Relaxed structures: GeSiO4

Biaxial strain was applied to GeSiO4 in the (001) plane. Positive strain is tensile. Indices refer to the conventional cell of the ordered crystal (Cmmm). On the tetragonal axes of the simpler crystal in which Si and Ge aren't told apart, (001) is of the type {001}. The atoms and the rest of the lattice relaxed, so that the only stress is the imposed one.

GeSiO4 (Cmmm), -2% biaxial strain in the (001) plane, relaxed in PBEsol (GPAW):
{"group": "Cmmm", "cell": {"a": 5.962, "b": 6.018, "c": 2.83}, "sites": [["Ge", "2c", 0, 0.5, 0.5], ["O", "4g", 0.2042, 0.5, 0], ["O", "4j", 0, 0.1874, 0.5], ["Si", "2a", 0, 0, 0]]}

GeSiO4 (Cmmm), -1% biaxial strain in the (001) plane, relaxed in PBEsol (GPAW):
{"group": "Cmmm", "cell": {"a": 6.023, "b": 6.079, "c": 2.812}, "sites": [["Ge", "2c", 0, 0.5, 0.5], ["O", "4g", 0.2038, 0.5, 0], ["O", "4j", 0, 0.1868, 0.5], ["Si", "2a", 0, 0, 0]]}

GeSiO4 (Cmmm), +1% biaxial strain in the (001) plane, relaxed in PBEsol (GPAW):
{"group": "Cmmm", "cell": {"a": 6.145, "b": 6.202, "c": 2.779}, "sites": [["Ge", "2c", 0, 0.5, 0.5], ["O", "4g", 0.2025, 0.5, 0], ["O", "4j", 0, 0.1852, 0.5], ["Si", "2a", 0, 0, 0]]}

GeSiO4 (Cmmm), +2% biaxial strain in the (001) plane, relaxed in PBEsol (GPAW):
{"group": "Cmmm", "cell": {"a": 6.206, "b": 6.263, "c": 2.764}, "sites": [["Ge", "2c", 0, 0.5, 0.5], ["O", "4g", 0.2016, 0.5, 0], ["O", "4j", 0, 0.1842, 0.5], ["Si", "2a", 0, 0, 0]]}

GeSiO4 (Cmmm), +2% biaxial strain in the (001) plane, other dimensions held, relaxed in PBEsol (GPAW):
{"group": "Cmmm", "cell": {"a": 6.206, "b": 6.263, "c": 2.795}, "sites": [["Ge", "2c", 0, 0.5, 0.5], ["O", "4g", 0.2014, 0.5, 0], ["O", "4j", 0, 0.1841, 0.5], ["Si", "2a", 0, 0, 0]]}
